Relaxed structures from a DFT study of Mg on In's site in In2O3 (Ia-3)

They can include metastable forms and reference structures, such as a clean host or a free molecule. Learned potentials proposed many of the starting structures, and made any amorphous part.

A periodic cell (In63MgO96, charge -1), relaxed in r2SCAN:
160
Lattice="-10.1568 -10.1568 0 -10.1568 0 -10.1568 0 -10.1568 -10.1568" pbc="T T T"
O -11.585 -11.492 -19.345
O -14.263 -13.805 -18.972
O -16.572 -16.188 -18.886
In -13.036 -15.236 -17.779
In -12.348 -10.157 -17.775
In -15.231 -12.697 -17.427
In -10.12 -7.65 -17.424
O -16.575 -14.262 -16.658
O -13.895 -11.123 -16.66
O -8.787 -9.211 -16.684
O -16.204 -18.915 -16.586
O -14.262 -16.655 -16.581
O -11.129 -11.587 -16.577
O -18.878 -16.57 -16.201
O -13.808 -13.893 -16.201
O -11.585 -8.823 -16.204
In -10.122 -10.157 -15.264
In -7.598 -7.997 -15.28
In -12.7 -17.433 -15.238
In -20.309 -15.241 -15.239
In -15.236 -15.242 -15.237
In -17.772 -13.041 -15.233
In -12.69 -12.347 -15.235
In -15.232 -10.156 -15.232
O -13.81 -18.976 -14.272
O -16.662 -16.584 -14.271
O -11.581 -13.894 -14.264
O -8.731 -11.501 -14.251
O -13.809 -8.815 -14.264
O -11.122 -16.661 -13.895
O -16.2 -13.811 -13.894
O -14.265 -11.582 -13.893
O -9.18 -8.729 -13.894
O -11.124 -6.503 -13.894
O -13.892 -16.205 -13.809
O -18.97 -14.266 -13.81
O -8.811 -14.263 -13.813
O -11.492 -11.118 -13.816
O -6.413 -9.196 -13.8
In -15.24 -17.781 -13.049
In -10.155 -12.692 -13.041
In -17.425 -15.235 -12.696
In -12.351 -15.235 -12.696
In -13.038 -10.161 -12.69
In -7.96 -10.152 -12.697
In -2.881 -10.153 -12.701
In -12.349 -5.079 -12.696
In -10.156 -17.779 -12.351
In -5.074 -12.696 -12.356
In -10.152 -7.621 -12.357
In -15.24 -12.689 -12.344
O -11.492 -19.352 -11.575
O -8.811 -16.207 -11.578
O -13.893 -14.265 -11.583
O -16.57 -11.118 -11.592
O -6.419 -11.127 -11.578
O -11.495 -9.187 -11.578
O -8.814 -6.047 -11.582
O -11.123 -13.81 -11.497
O -19.337 -11.584 -11.498
O -9.187 -11.58 -11.492
O -14.266 -8.733 -11.497
O -4.109 -8.73 -11.499
O -6.043 -6.503 -11.498
O -11.125 -3.655 -11.499
O -11.582 -16.577 -11.128
O -16.662 -13.887 -11.121
O -6.5 -13.892 -11.125
O -13.811 -11.494 -11.119
O -3.652 -11.498 -11.127
O -8.729 -8.814 -11.121
O -11.578 -6.42 -11.125
In -15.236 -15.228 -10.155
In -10.152 -15.24 -10.156
In -12.699 -13.037 -10.155
In -7.614 -12.352 -10.157
In -10.153 -10.155 -10.155
In -5.075 -10.158 -10.16
In -12.699 -7.96 -10.154
In -2.533 -7.966 -10.157
In -7.615 -7.271 -10.158
In -15.232 -5.08 -10.154
In -10.153 -5.073 -10.153
In -12.689 -2.878 -10.152
In -7.603 -17.453 -10.142
In -17.755 -12.317 -10.113
In -20.278 -10.157 -10.128
In -15.261 -10.146 -10.124
O -8.73 -13.89 -9.188
O -11.573 -11.499 -9.189
O -16.677 -8.822 -9.165
O -6.501 -8.816 -9.19
O -13.813 -6.419 -9.186
O -3.65 -6.42 -9.191
O -8.72 -3.743 -9.191
O -9.187 -16.658 -8.817
O -14.263 -13.813 -8.812
O -16.205 -11.555 -8.805
O -6.042 -11.582 -8.813
O -11.116 -8.732 -8.815
O -0.972 -8.728 -8.815
O -9.186 -6.505 -8.816
O -11.495 -14.265 -8.732
O -8.809 -11.124 -8.73
O -13.875 -9.181 -8.732
O -3.739 -9.19 -8.732
O -6.419 -6.051 -8.734
O -11.489 -4.102 -8.728
O -8.788 -0.947 -8.708
In -10.153 -12.696 -7.962
In -15.262 -7.645 -7.95
In -5.074 -7.616 -7.965
In -10.12 -2.508 -7.968
In -7.961 -15.238 -7.618
Mg -17.438 -10.159 -7.618
In -12.35 -10.157 -7.618
In -7.268 -10.157 -7.618
In -7.961 -5.076 -7.617
In -2.879 -5.077 -7.613
In -10.153 -7.618 -7.273
In -5.106 -2.512 -7.285
O -13.876 -11.132 -6.503
O -8.809 -9.19 -6.505
O -1.333 -6.055 -6.508
O -11.495 -6.049 -6.503
O -6.415 -4.125 -6.506
O -9.186 -13.808 -6.419
O -11.116 -11.583 -6.42
O -6.042 -8.732 -6.422
O -4.106 -6.507 -6.42
O -9.187 -3.654 -6.418
O -6.521 -1.335 -6.071
O -6.502 -11.497 -6.045
O -11.574 -8.815 -6.046
O -8.731 -6.423 -6.046
O -3.657 -3.737 -6.05
In -12.699 -12.354 -5.081
In -10.153 -10.159 -5.08
In -7.614 -7.962 -5.079
In -2.532 -7.279 -5.084
In -10.152 -5.074 -5.079
In -5.075 -5.076 -5.081
In -7.602 -2.861 -5.093
In -5.104 -0.011 -5.11
O -8.728 -11.498 -4.114
O -6.499 -6.423 -4.111
O -1.42 -3.737 -4.111
O -11.495 -11.126 -3.657
O -6.419 -9.187 -3.657
O -9.187 -8.732 -3.743
O -3.731 -6.048 -3.656
O -6.043 -3.661 -3.733
O -4.108 -1.423 -3.738
In -10.151 -12.693 -2.878
In -5.074 -7.618 -2.879
In -7.96 -10.16 -2.537
In -7.275 -5.079 -2.539
O -3.732 -4.109 -1.422
O -6.043 -6.498 -1.345
O -8.733 -8.812 -0.984

A periodic cell (In63MgO96, charge +1), relaxed in r2SCAN:
160
Lattice="-10.1568 -10.1568 0 -10.1568 0 -10.1568 0 -10.1568 -10.1568" pbc="T T T"
O -11.533 -11.498 -19.33
O -14.27 -13.81 -18.971
O -16.577 -16.208 -18.889
O -8.998 -10.674 -18.338
In -13.058 -15.255 -17.777
In -12.395 -10.157 -17.774
In -10.226 -7.6 -17.504
In -15.259 -12.704 -17.435
O -8.999 -9.64 -17.211
O -16.595 -14.285 -16.654
O -13.924 -11.128 -16.661
O -16.313 -18.906 -16.576
O -14.286 -16.683 -16.572
O -11.207 -11.607 -16.554
O -18.915 -16.736 -16.246
O -13.824 -13.9 -16.213
O -11.533 -8.816 -16.218
In -10.199 -10.216 -15.251
In -12.695 -17.441 -15.241
In -15.224 -15.228 -15.237
In -10.155 -15.24 -15.225
In -17.784 -13.051 -15.224
In -12.739 -12.371 -15.211
In -7.529 -7.924 -15.191
In -10.163 -5.104 -15.234
O -13.82 -18.977 -14.273
O -11.587 -13.898 -14.265
O -8.748 -11.491 -14.288
O -13.805 -8.821 -14.282
O -16.641 -16.548 -14.25
O -9.169 -8.744 -14.039
O -11.123 -16.666 -13.897
O -16.202 -13.808 -13.895
O -14.278 -11.571 -13.893
O -11.121 -6.519 -13.905
O -13.886 -16.202 -13.813
O -18.979 -14.284 -13.809
O -8.806 -14.254 -13.816
O -11.513 -11.137 -13.801
O -6.404 -9.178 -13.785
In -15.21 -17.765 -13.028
In -10.158 -12.704 -13.04
In -17.427 -15.236 -12.696
In -12.346 -15.236 -12.696
In -13.046 -10.152 -12.69
In -7.955 -10.174 -12.721
In -2.889 -10.162 -12.701
In -12.355 -5.079 -12.696
In -10.158 -17.767 -12.351
In -15.21 -12.706 -12.364
In -10.152 -7.618 -12.385
In -5.073 -12.7 -12.348
O -11.513 -19.334 -11.591
O -8.806 -16.216 -11.576
O -13.886 -14.269 -11.578
O -16.561 -11.136 -11.607
O -6.422 -11.131 -11.588
O -11.487 -9.176 -11.603
O -8.823 -6.029 -11.582
O -11.124 -13.806 -11.495
O -9.184 -11.575 -11.511
O -14.263 -8.73 -11.501
O -4.121 -8.742 -11.498
O -6.045 -6.507 -11.497
O -11.122 -3.639 -11.487
O -19.324 -11.569 -11.353
O -8.733 -8.801 -11.193
O -11.588 -16.573 -11.127
O -16.641 -13.924 -11.142
O -6.501 -13.897 -11.123
O -13.821 -11.494 -11.118
O -3.649 -11.492 -11.109
O -11.575 -6.412 -11.136
In -10.155 -15.231 -10.166
In -12.695 -13.03 -10.152
In -17.685 -12.39 -10.201
In -7.623 -12.357 -10.161
In -10.156 -10.154 -10.173
In -5.099 -10.158 -10.155
In -12.695 -7.954 -10.16
In -2.582 -7.943 -10.18
In -7.628 -7.263 -10.167
In -15.234 -5.083 -10.159
In -10.162 -5.054 -10.158
In -5.068 -5.086 -10.155
In -7.595 -17.455 -10.147
In -15.251 -10.144 -10.149
In -0.043 -10.098 -10.141
In -12.701 -2.877 -10.15
O -8.736 -13.893 -9.184
O -11.574 -11.492 -9.188
O -16.661 -8.838 -9.167
O -6.53 -8.806 -9.193
O -13.819 -6.428 -9.187
O -3.667 -6.413 -9.178
O -8.757 -3.578 -9.146
O -9.196 -16.66 -8.829
O -14.287 -13.787 -8.819
O -16.312 -11.566 -8.816
O -6.061 -11.58 -8.815
O -11.114 -8.722 -8.829
O -1.051 -8.709 -8.838
O -9.191 -6.445 -8.818
O -11.505 -14.268 -8.731
O -8.824 -11.123 -8.74
O -13.894 -9.192 -8.724
O -3.767 -9.186 -8.731
O -6.438 -6.029 -8.738
O -11.51 -4.112 -8.727
In -10.157 -12.703 -7.959
In -15.263 -7.638 -7.954
In -5.102 -7.61 -7.956
In -10.225 -2.557 -7.888
In -7.963 -15.258 -7.631
Mg -17.21 -10.157 -7.618
In -12.344 -10.157 -7.618
In -7.289 -10.157 -7.618
In -7.962 -5.056 -7.603
In -2.901 -5.058 -7.615
In -10.157 -7.611 -7.277
In -5.107 -2.519 -7.281
O -13.895 -11.121 -6.511
O -8.825 -9.191 -6.495
O -11.505 -6.047 -6.504
O -1.353 -6.045 -6.508
O -6.421 -4.106 -6.502
O -9.191 -13.868 -6.416
O -11.114 -11.593 -6.407
O -6.062 -8.735 -6.421
O -4.113 -6.503 -6.421
O -9.197 -3.654 -6.406
O -8.736 -6.421 -6.051
O -6.505 -1.32 -6.068
O -6.53 -11.508 -6.043
O -11.575 -8.822 -6.047
O -3.663 -3.729 -6.048
In -12.695 -12.359 -5.074
In -10.156 -10.16 -5.062
In -5.099 -10.156 -5.08
In -7.623 -7.957 -5.075
In -2.545 -7.28 -5.086
In -5.077 -5.074 -5.076
In -7.595 -2.859 -5.088
In -5.095 -0.012 -5.086
O -6.5 -6.418 -4.112
O -1.417 -3.745 -4.099
O -8.732 -11.511 -4.042
O -9.185 -8.737 -3.724
O -3.729 -6.049 -3.659
O -6.044 -3.651 -3.735
O -4.106 -1.426 -3.734
O -11.487 -11.138 -3.632
O -6.422 -9.183 -3.647
In -5.073 -7.614 -2.887
In -10.151 -12.695 -2.85
In -7.955 -10.139 -2.514
In -7.273 -5.079 -2.539
O -3.73 -4.108 -1.419
O -6.044 -6.507 -1.343
O -8.749 -8.822 -0.947

A periodic cell (In63MgO96, atomic moments summing to 0.9 μB), relaxed in r2SCAN:
160
Lattice="-10.1568 -10.1568 0 -10.1568 0 -10.1568 0 -10.1568 -10.1568" pbc="T T T"
In -20.288 -20.309 -20.29
O -11.576 -11.495 -19.345
O -14.264 -13.811 -18.972
O -16.572 -16.204 -18.883
In -13.037 -15.237 -17.777
In -12.35 -10.157 -17.775
In -15.234 -12.698 -17.429
In -10.133 -7.642 -17.433
O -16.578 -14.268 -16.658
O -13.894 -11.127 -16.659
O -8.785 -9.222 -16.702
O -16.216 -18.927 -16.595
O -14.27 -16.665 -16.58
O -11.129 -11.585 -16.576
O -18.883 -16.586 -16.204
O -13.811 -13.898 -16.201
O -11.576 -8.82 -16.204
In -10.131 -10.163 -15.259
In -7.602 -7.993 -15.273
In -12.697 -17.437 -15.237
In -15.239 -15.242 -15.236
In -17.774 -13.043 -15.232
In -12.692 -12.35 -15.234
In -15.232 -10.158 -15.233
In -10.155 -5.085 -15.236
O -13.816 -18.979 -14.277
O -16.666 -16.587 -14.274
O -11.582 -13.894 -14.264
O -8.726 -11.499 -14.261
O -13.808 -8.815 -14.263
O -11.126 -16.662 -13.894
O -16.201 -13.816 -13.888
O -14.265 -11.583 -13.889
O -9.179 -8.73 -13.907
O -11.125 -6.504 -13.894
O -13.895 -16.209 -13.812
O -18.973 -14.268 -13.812
O -8.812 -14.263 -13.814
O -11.492 -11.119 -13.816
O -6.416 -9.198 -13.817
In -15.24 -17.783 -13.049
In -10.155 -12.693 -13.043
In -17.434 -15.235 -12.695
In -12.353 -15.235 -12.696
In -13.038 -10.16 -12.69
In -7.959 -10.157 -12.702
In -2.881 -10.154 -12.7
In -12.351 -5.079 -12.697
In -5.077 -12.698 -12.357
In -10.154 -7.619 -12.36
In -10.155 -17.777 -12.349
In -15.24 -12.687 -12.342
O -11.492 -19.351 -11.576
O -8.811 -16.208 -11.577
O -13.895 -14.263 -11.579
O -16.574 -11.116 -11.574
O -6.418 -11.125 -11.582
O -11.496 -9.185 -11.581
O -8.817 -6.046 -11.58
O -11.126 -13.809 -11.499
O -19.336 -11.584 -11.486
O -9.185 -11.58 -11.498
O -14.27 -8.735 -11.493
O -4.109 -8.731 -11.503
O -6.045 -6.5 -11.504
O -11.126 -3.654 -11.499
O -11.583 -16.577 -11.128
O -16.667 -13.884 -11.117
O -6.499 -13.894 -11.125
O -13.818 -11.491 -11.114
O -3.652 -11.5 -11.129
O -8.729 -8.814 -11.132
O -11.58 -6.421 -11.124
In -10.155 -15.238 -10.158
In -12.696 -13.032 -10.157
In -7.615 -12.353 -10.159
In -10.154 -10.156 -10.159
In -5.075 -10.157 -10.159
In -12.698 -7.962 -10.153
In -2.535 -7.963 -10.158
In -7.618 -7.271 -10.159
In -15.233 -5.083 -10.155
In -10.156 -5.072 -10.156
In -5.083 -5.073 -10.156
In -12.69 -2.879 -10.154
In -7.609 -17.446 -10.143
In -17.759 -12.32 -10.119
In -15.252 -10.144 -10.128
O -8.731 -13.893 -9.188
O -11.575 -11.497 -9.189
O -16.683 -8.828 -9.153
O -6.502 -8.813 -9.191
O -13.816 -6.425 -9.18
O -3.654 -6.415 -9.191
O -8.726 -3.728 -9.187
O -9.188 -16.659 -8.817
O -14.271 -13.804 -8.812
O -6.043 -11.582 -8.816
O -16.218 -11.546 -8.793
O -11.118 -8.732 -8.816
O -0.972 -8.731 -8.816
O -9.187 -6.496 -8.815
O -11.501 -14.264 -8.734
O -8.811 -11.125 -8.733
O -13.883 -9.184 -8.728
O -3.737 -9.187 -8.733
O -6.421 -6.046 -8.734
O -11.491 -4.102 -8.727
O -8.785 -0.936 -8.691
In -10.154 -12.697 -7.963
In -15.255 -7.644 -7.951
In -5.077 -7.615 -7.962
In -10.134 -2.515 -7.959
In -7.962 -15.241 -7.62
Mg -17.432 -10.157 -7.618
In -12.348 -10.157 -7.618
In -7.269 -10.157 -7.618
In -7.961 -5.074 -7.614
In -2.88 -5.077 -7.615
In -10.154 -7.618 -7.273
In -5.097 -2.514 -7.284
O -13.884 -11.131 -6.507
O -8.811 -9.189 -6.502
O -1.334 -6.055 -6.509
O -11.499 -6.05 -6.502
O -6.415 -4.109 -6.509
O -9.187 -13.816 -6.42
O -11.118 -11.583 -6.42
O -6.043 -8.733 -6.42
O -4.106 -6.502 -6.42
O -9.188 -3.655 -6.417
O -3.66 -3.731 -6.056
O -6.527 -1.33 -6.084
O -6.502 -11.501 -6.045
O -11.576 -8.817 -6.047
O -8.731 -6.421 -6.047
In -12.697 -12.352 -5.082
In -10.153 -10.159 -5.077
In -7.615 -7.962 -5.077
In -2.533 -7.278 -5.082
In -10.155 -5.076 -5.077
In -5.077 -5.075 -5.08
In -7.609 -2.869 -5.09
In -5.094 -0.012 -5.107
O -8.729 -11.499 -4.103
O -6.498 -6.421 -4.11
O -1.423 -3.737 -4.112
O -11.497 -11.128 -3.655
O -6.418 -9.19 -3.653
O -9.186 -8.734 -3.738
O -3.733 -6.048 -3.657
O -6.046 -3.656 -3.738
O -4.112 -1.421 -3.742
In -10.153 -12.695 -2.876
In -5.076 -7.617 -2.878
In -7.959 -10.156 -2.532
In -7.275 -5.079 -2.539
O -3.734 -4.11 -1.421
O -6.046 -6.502 -1.341
O -8.729 -8.814 -0.974

A periodic cell (In31MgO48, charge +1), relaxed in HSE06:
80
Lattice="0 0 -10.1568 0 10.1568 0 10.1568 0 0" pbc="T T T"
In 5.064 0.009 -10.15
In 7.623 7.288 -10.143
O 3.67 1.347 -9.192
O 6.488 3.74 -9.179
O 8.805 8.82 -9.17
O 1.405 6.594 -9.137
O 9.129 1.465 -8.856
O 0.967 3.724 -8.832
O 6.038 6.522 -8.812
O 4.008 8.742 -8.828
O 6.41 0.966 -8.726
O 3.724 4.125 -8.743
O 8.803 6.046 -8.734
O 1.153 9.656 -8.172
In 5.042 2.526 -7.955
In 10.095 7.583 -7.883
Mg 3.108 0 -7.618
In 7.947 -0.001 -7.618
In 2.199 5.079 -7.619
In 7.249 5.079 -7.618
In 10.095 2.573 -7.353
In 5.041 7.63 -7.282
O 1.152 0.501 -7.064
O 8.803 4.111 -6.503
O 3.724 6.032 -6.494
O 6.409 9.189 -6.51
O 4.009 1.415 -6.408
O 6.038 3.635 -6.425
O 0.967 6.431 -6.404
O 9.129 8.691 -6.381
O 8.805 1.336 -6.067
O 1.405 3.562 -6.1
O 6.488 6.417 -6.057
O 3.67 8.809 -6.045
In 7.624 2.868 -5.093
In 0.006 5.047 -5.067
In 5.1 5.088 -5.079
In 2.566 7.281 -5.075
In 7.59 7.932 -5.056
In 5.063 10.147 -5.086
In 10.124 10.088 -5.074
In 2.639 2.24 -5.023
O 6.513 1.333 -4.13
O 3.691 3.769 -4.091
O 8.745 6.404 -4.093
O 1.418 8.799 -4.056
O 1.013 1.394 -3.879
O 9.208 3.633 -3.75
O 6.45 4.102 -3.665
O 1.358 6.039 -3.661
O 4.129 6.505 -3.735
O 6.067 8.741 -3.733
O 3.768 0.988 -3.621
O 8.827 9.161 -3.622
In 5.125 2.549 -2.871
In 0.018 7.608 -2.855
In 2.222 0 -2.54
In 7.276 0.001 -2.54
In 2.903 5.078 -2.54
In 7.975 5.077 -2.54
In 0.017 2.548 -2.225
In 5.123 7.607 -2.208
O 8.828 0.995 -1.457
O 3.767 9.169 -1.458
O 1.358 4.116 -1.419
O 6.45 6.054 -1.416
O 6.067 1.415 -1.345
O 4.129 3.652 -1.346
O 9.209 6.523 -1.33
O 1.013 8.762 -1.201
O 1.418 1.357 -1.023
O 8.746 3.752 -0.986
O 3.691 6.388 -0.989
O 6.513 8.823 -0.951
In 2.639 7.916 -0.057
In 10.125 0.068 -0.005
In 7.59 2.225 -0.024
In 2.566 2.876 -0.004
In 0.006 5.109 -0.013
In 5.101 5.069 -0.001

A periodic cell (In31MgO48, net moment 1 μB), relaxed in HSE06:
80
Lattice="0 0 -10.1568 0 10.1568 0 10.1568 0 0" pbc="T T T"
In 7.623 2.193 -10.153
In 2.544 2.875 -10.151
In 10.153 5.071 -10.155
In 0.017 0.002 -10.146
In 5.071 0.041 -10.124
In 2.506 7.98 -10.123
O 3.656 1.351 -9.19
O 6.491 3.73 -9.187
O 1.416 6.41 -9.185
O 8.725 8.816 -9.192
O 9.187 1.42 -8.814
O 0.968 3.651 -8.816
O 6.048 6.498 -8.818
O 1.348 9.195 -8.752
O 6.433 0.972 -8.729
O 3.73 4.119 -8.737
O 8.808 6.052 -8.743
O 4.085 8.766 -8.677
In 5.051 2.52 -7.958
In 0.018 7.644 -7.974
Mg 2.8 0.102 -7.671
In 2.188 5.069 -7.624
In 7.283 5.055 -7.629
In 7.966 10.154 -7.621
In 0.019 2.518 -7.271
In 5.133 7.571 -7.273
O 1.341 0.981 -6.507
O 8.815 4.095 -6.502
O 3.739 6.062 -6.496
O 6.417 9.165 -6.496
O 4.101 1.392 -6.431
O 6.042 3.651 -6.428
O 0.96 6.489 -6.431
O 9.184 8.733 -6.425
O 3.579 8.834 -6.189
O 8.719 1.334 -6.052
O 1.431 3.745 -6.047
O 6.512 6.406 -6.044
In 0.025 0.004 -5.108
In 5.113 0.055 -5.127
In 2.547 2.162 -5.113
In 7.621 2.885 -5.084
In 5.08 5.06 -5.075
In 10.15 5.063 -5.086
In 2.514 7.217 -5.094
In 7.625 7.962 -5.073
O 6.509 1.35 -4.102
O 3.657 3.718 -4.107
O 8.739 6.42 -4.111
O 1.476 8.805 -4.149
O 3.747 0.933 -3.665
O 0.981 1.403 -3.728
O 9.185 3.652 -3.735
O 6.423 4.107 -3.656
O 1.337 6.037 -3.659
O 4.099 6.505 -3.741
O 6.021 8.756 -3.75
O 8.824 9.185 -3.665
In 5.073 2.534 -2.885
In 0.005 7.616 -2.895
In 2.201 0.003 -2.529
In 7.273 0 -2.535
In 2.883 5.075 -2.533
In 7.964 5.076 -2.538
In 0.004 2.529 -2.197
In 5.065 7.63 -2.182
O 8.812 0.965 -1.418
O 4.109 3.668 -1.351
O 1.346 4.104 -1.418
O 6.421 6.058 -1.423
O 9.189 6.5 -1.35
O 0.975 8.739 -1.378
O 6.045 1.42 -1.342
O 3.729 9.193 -1.339
O 1.421 1.346 -0.973
O 8.736 3.732 -0.973
O 3.653 6.444 -0.96
O 6.473 8.823 -0.955
In 5.077 5.074 -0.004
In 7.625 7.274 -0.007

A periodic cell (In31MgO48, charge -1), relaxed in HSE06:
80
Lattice="0 0 -10.1568 0 10.1568 0 10.1568 0 0" pbc="T T T"
In 0.002 5.079 -10.154
In 5.073 5.081 -10.154
In 7.614 7.279 -10.153
In 0.029 0 -10.13
In 5.048 0.008 -10.129
In 2.55 2.864 -10.146
In 2.553 7.996 -10.115
O 3.638 1.341 -9.173
O 6.492 3.732 -9.187
O 1.426 6.419 -9.19
O 8.731 8.819 -9.189
O 9.186 1.426 -8.815
O 0.969 3.655 -8.816
O 6.047 6.501 -8.812
O 4.105 8.756 -8.808
O 6.43 0.973 -8.737
O 3.733 4.117 -8.736
O 8.816 6.056 -8.735
O 1.362 9.204 -8.715
In 5.048 2.511 -7.956
In 0.03 7.646 -7.971
In 7.961 -0.001 -7.62
In 2.19 5.078 -7.62
In 7.271 5.078 -7.62
Mg 2.871 10.154 -7.62
In 0.031 2.508 -7.269
In 5.048 7.645 -7.285
O 1.364 0.951 -6.524
O 8.817 4.099 -6.505
O 3.734 6.038 -6.504
O 6.43 9.182 -6.502
O 4.107 1.401 -6.43
O 6.047 3.654 -6.428
O 0.969 6.5 -6.424
O 9.186 8.729 -6.425
O 8.732 1.337 -6.052
O 1.426 3.736 -6.05
O 6.492 6.423 -6.053
O 3.637 8.816 -6.067
In 2.553 2.16 -5.125
In 7.614 2.876 -5.087
In 0.002 5.076 -5.085
In 5.073 5.075 -5.085
In 2.55 7.292 -5.094
In 7.612 7.965 -5.082
In 5.048 10.148 -5.11
In 0.029 10.155 -5.11
O 6.494 1.339 -4.115
O 3.652 3.726 -4.118
O 8.733 6.421 -4.11
O 1.417 8.809 -4.1
O 3.733 0.964 -3.654
O 0.971 1.422 -3.744
O 9.183 3.657 -3.737
O 6.42 4.106 -3.66
O 1.343 6.051 -3.663
O 4.108 6.495 -3.733
O 6.042 8.735 -3.738
O 8.814 9.19 -3.667
In 5.07 2.53 -2.892
In -0.001 7.624 -2.883
In 2.19 0 -2.541
In 7.268 -0.001 -2.542
In 2.881 5.078 -2.542
In 7.958 5.078 -2.542
In 0 2.531 -2.2
In 5.07 7.625 -2.191
O 8.814 0.965 -1.416
O 4.108 3.661 -1.35
O 1.343 4.104 -1.42
O 6.421 6.049 -1.423
O 3.733 9.192 -1.429
O 6.043 1.42 -1.345
O 9.184 6.498 -1.346
O 0.971 8.733 -1.339
O 1.418 1.346 -0.983
O 8.733 3.735 -0.973
O 3.652 6.43 -0.966
O 6.493 8.816 -0.968
In 7.613 2.19 0

A periodic cell (In31MgO48, net moment 1 μB), relaxed in HSE06:
80
Lattice="0 0 -10.1568 0 10.1568 0 10.1568 0 0" pbc="T T T"
In 2.551 2.869 -10.151
In 7.612 7.283 -10.154
In 5.047 0.01 -10.144
O 3.648 1.342 -9.181
O 6.492 3.733 -9.189
O 1.413 6.516 -9.172
O 8.763 8.816 -9.181
O 9.178 1.431 -8.83
O 0.967 3.693 -8.821
O 6.037 6.512 -8.819
O 4.029 8.745 -8.823
O 6.424 0.967 -8.746
O 3.729 4.123 -8.744
O 8.804 6.043 -8.743
O 1.31 9.331 -8.527
In 5.05 2.517 -7.962
In 10.117 7.593 -7.924
Mg 2.977 0.022 -7.588
In 7.95 0.003 -7.619
In 2.195 5.079 -7.616
In 7.26 5.073 -7.619
In 0.009 2.524 -7.291
In 5.038 7.634 -7.287
O 1.334 0.882 -6.61
O 8.816 4.1 -6.51
O 3.728 6.039 -6.505
O 6.421 9.173 -6.516
O 4.101 1.407 -6.427
O 6.045 3.646 -6.433
O 0.967 6.48 -6.417
O 9.17 8.723 -6.411
O 8.742 1.333 -6.061
O 1.423 3.694 -6.063
O 6.49 6.416 -6.058
O 3.649 8.812 -6.06
In 2.566 2.159 -5.125
In 7.614 2.871 -5.094
In 0.005 5.061 -5.079
In 5.076 5.07 -5.092
In 2.553 7.291 -5.084
In 7.607 7.949 -5.078
In 0.013 10.142 -5.098
In 5.06 10.143 -5.107
O 6.499 1.332 -4.123
O 3.655 3.721 -4.128
O 8.74 6.415 -4.107
O 1.418 8.806 -4.067
O 0.985 1.419 -3.777
O 3.738 0.962 -3.659
O 9.186 3.648 -3.745
O 6.424 4.101 -3.667
O 1.346 6.048 -3.662
O 4.115 6.489 -3.741
O 6.055 8.731 -3.744
O 8.824 9.179 -3.65
In 5.079 2.529 -2.899
In 0.007 7.618 -2.869
In 2.887 5.059 -2.56
In 2.204 0.006 -2.541
In 7.962 5.075 -2.549
In 7.266 10.154 -2.549
In 0.007 2.541 -2.215
In 5.096 7.609 -2.212
O 8.809 0.98 -1.443
O 6.045 1.415 -1.353
O 4.11 3.648 -1.357
O 1.347 4.107 -1.419
O 6.432 6.047 -1.424
O 3.747 9.177 -1.45
O 9.191 6.51 -1.342
O 0.996 8.733 -1.254
O 1.413 1.341 -0.989
O 8.737 3.74 -0.981
O 3.671 6.399 -0.992
O 6.494 8.816 -0.963
In 10.134 0.03 -0.011
In 7.602 2.201 -0.015
In 0.002 5.091 -0.009
In 5.085 5.066 -0.008
In 2.609 7.936 -0.027

A periodic cell (In31MgO48, charge +3), relaxed in HSE06:
80
Lattice="0 0 -10.1568 0 10.1568 0 10.1568 0 0" pbc="T T T"
O 3.723 1.393 -9.246
O 6.499 3.738 -9.203
O 8.83 8.829 -9.161
O 1.415 6.563 -9.136
O 9.209 1.44 -8.852
O 6.082 6.494 -8.88
O 0.983 3.737 -8.848
O 4.103 8.757 -8.841
O 6.455 0.979 -8.73
O 3.74 4.159 -8.74
O 8.809 6.04 -8.74
In 5.073 2.578 -7.984
O 1.324 9.351 -7.998
In 10.068 7.546 -7.865
Mg 3.307 0.108 -7.824
In 7.249 5.078 -7.654
In 2.214 5.116 -7.645
In 7.956 10.151 -7.623
In 10.028 2.705 -7.395
In 5.113 7.572 -7.405
O 1.656 9.725 -6.654
O 8.769 4.137 -6.5
O 3.712 6.218 -6.506
O 6.213 9.2 -6.534
O 4.014 1.398 -6.437
O 6.027 3.664 -6.432
O 0.925 6.38 -6.391
O 9.043 8.713 -6.361
O 2.845 8.995 -6.274
O 8.917 1.335 -6.101
O 1.403 3.536 -6.136
O 6.482 6.434 -6.1
In 5.146 0.153 -5.076
In 7.635 2.911 -5.097
In 5.09 5.137 -5.09
In 2.632 2.267 -5.014
In 10.131 5.034 -5.042
In 2.429 7.209 -5.027
In 7.539 7.91 -5.027
In 10.027 10.079 -4.933
O 6.582 1.38 -4.137
O 3.685 3.812 -4.118
O 8.721 6.405 -4.085
O 1.371 8.771 -3.977
O 1.022 1.377 -3.864
O 9.196 3.624 -3.755
O 4.078 6.564 -3.773
O 5.996 8.798 -3.778
O 6.433 4.138 -3.689
O 3.79 1.016 -3.644
O 1.309 5.996 -3.631
O 8.761 9.122 -3.569
In 5.134 2.608 -2.872
In 10.152 7.59 -2.81
In 2.241 0.006 -2.522
In 7.258 0.02 -2.531
In 2.899 5.094 -2.534
In 7.96 5.077 -2.537
In 0.033 2.57 -2.228
In 5.098 7.631 -2.225
O 8.822 1.02 -1.482
O 6.436 6.083 -1.457
O 6.079 1.451 -1.367
O 4.125 3.672 -1.357
O 1.364 4.119 -1.426
O 3.77 9.189 -1.437
O 9.199 6.516 -1.319
O 1.017 8.761 -1.158
O 1.426 1.357 -1.013
O 8.76 3.762 -0.99
O 3.689 6.41 -1.002
O 6.532 8.833 -0.981
In 10.079 0.061 -0.088
In 5.121 0.032 -0.049
In 7.62 2.24 -0.034
In 2.563 2.906 -0.024
In 0.023 5.123 -0.025
In 5.112 5.074 -0.049
In 7.646 7.295 -0.022
In 2.638 7.917 -0.024
